Relaxed structures: MnCo2Si

In MnCo2Si, every Mn atom was replaced by Be or Fe. Each began in the structure of MnCo2Si, and the atoms and the lattice relaxed within its symmetry.

MnCo2Si (Fm-3m), spin-polarized, relaxed in PBE (GPAW):
{"group": "Fm-3m", "cell": {"a": 5.64}, "sites": [["Co", "8c", 0.25, 0.25, 0.25], ["Mn", "4a", 0, 0, 0], ["Si", "4b", 0, 0, 0.5]]}

BeCo2Si (Fm-3m), relaxed in PBEsol (VASP):
{"group": "Fm-3m", "cell": {"a": 5.307}, "sites": [["Be", "4a", 0, 0, 0], ["Co", "8c", 0.25, 0.25, 0.25], ["Si", "4b", 0, 0, 0.5]]}

BeCo2Si (Fm-3m), relaxed in PBE (GPAW):
{"group": "Fm-3m", "cell": {"a": 5.373}, "sites": [["Be", "4a", 0, 0, 0], ["Co", "8c", 0.25, 0.25, 0.25], ["Si", "4b", 0, 0, 0.5]]}

FeCo2Si (Fm-3m), spin-polarized, relaxed in PBE (GPAW):
{"group": "Fm-3m", "cell": {"a": 5.637}, "sites": [["Co", "8c", 0.25, 0.25, 0.25], ["Fe", "4a", 0, 0, 0], ["Si", "4b", 0, 0, 0.5]]}

BeCo2Si (Fm-3m), held on the lattice of MnCo2Si, spin-polarized, relaxed in PBEsol (VASP):
{"group": "Fm-3m", "cell": {"a": 5.56}, "sites": [["Be", "4a", 0, 0, 0], ["Co", "8c", 0.25, 0.25, 0.25], ["Si", "4b", 0, 0, 0.5]]}

BeCo2Si (Fm-3m), held on the lattice of MnCo2Si, spin-polarized, relaxed in PBE (GPAW):
{"group": "Fm-3m", "cell": {"a": 5.64}, "sites": [["Be", "4a", 0, 0, 0], ["Co", "8c", 0.25, 0.25, 0.25], ["Si", "4b", 0, 0, 0.5]]}
